Crystal record: V2SnWS8 (Pmm2)

V2SnWS8 was modelled from V2TiMoS8 (Pmm2; itself made from MoS2 by substitution) by replacing Mo by W, then replacing Ti by Sn.

How was it computed?
Our DFT code relaxed the cell in r2SCAN+D3(BJ), with our DFT code's soft PAW datasets, plane waves to 500 eV, Gaussian smearing of 0.1 eV. A copy was also relaxed with the hybrid HSE06+D3(BJ) (our DFT code).

Computing times, on virtual CPUs of a shared AMD EPYC server
Method | k-points | One run
r2SCAN+D3(BJ) (our DFT code) | 9×3×5 | 2.5 min on 1 CPU
r2SCAN (our DFT code) | 9×3×5 | 91 s on 1 CPU
HISS (our DFT code) | 5×2×3 | 3.5 min on 2 CPUs
HSE06+D3(BJ) (our DFT code) | 9×3×5 | 1.8 min on 8 CPUs
PBEsol+DMFT (w2dynamics) | 10×6×4 | not given
One run is the wall time to compute the 12-atom cell from scratch, at fixed geometry with those k-points, plus any analysis of its bands, orbitals and charges, which differs between methods. DMFT's k-points and times are for primitive cells, which can have fewer atoms, and one run covers its bands and all the iterations of its loop.

r2SCAN+D3(BJ) tends to overstate a metal's moments. The formation energy's elemental references include the S8 molecule. HSE06+D3(BJ) (our DFT code): In tests on layered crystals, this functional made a layer's own lattice about 1% too small, and put the layers about 3% too close. HSE06+D3(BJ) tends to make a metal's bands too wide and its moments too large, so a GGA is often nearer to measurement. The density of states is a broadened average over interpolated bands, and can be 20% or more from the value at the Fermi level itself. The spins were started parallel, and another order may lie lower.

Where are the atoms?
data_V2SnWS8
_symmetry_space_group_name_H-M 'Pmm2'
_symmetry_Int_Tables_number 25
_cell_length_a 3.265
_cell_length_b 12.112
_cell_length_c 5.724
_cell_angle_alpha 90
_cell_angle_beta 90
_cell_angle_gamma 90
loop_
_atom_site_label
_atom_site_fract_x
_atom_site_fract_y
_atom_site_fract_z
S1 0 0.1223 0.3377
S2 0.5 0.3684 0.1436
S3 0.5 0.1217 0.8302
S4 0 0.374 0.6878
Sn1 0 0.5 0.3331
V1 0.5 0.5 0.8306
V2 0 0 0.6746
W1 0.5 0 0.163

What does the calculation predict?
Property | r2SCAN+D3(BJ) | HSE06+D3(BJ)
Formation energy (eV/atom) | −0.764 | −0.775
Spin moment per atom (μB) | 0.15 | 0.15
Volume per atom (Å³) | 18.86 | 17.74
Density of states within 0.4 eV of E_F (states/eV per atom) | 0.36 | 0.19

It has no band gap in r2SCAN+D3(BJ), and the states at the Fermi level are mainly S p and V d. It has none in HSE06+D3(BJ) either. LDA in the program VASP disagrees on the density of states within 0.4 eV of E_F, giving 0.55 states/eV per atom. rVV10 in our DFT code disagrees on the density of states within 0.4 eV of E_F, giving 0.52 states/eV per atom. SCAN+rVV10 in the program VASP has no result, as its relaxation didn't settle in 14 steps. Dynamical mean-field theory (PBEsol+DMFT in w2dynamics; U = 4.9 eV and J = 0.64 eV on V d; a static U of 3 eV on S p) describes the paramagnet at 600 K. Such results depend on U and J, and some true Mott insulators stay metals. The paramagnet is a metal whose quasiparticles are damped, so its mass enhancement is rough. It has a mass enhancement of 1.9 and unscreened d moments of up to 0.9 μB.

What is known of its stability?
At 0 K, r2SCAN+D3(BJ) finds no imaginary vibration at the zone centre, though rVV10 in our DFT code finds almost no stiffness against one strain.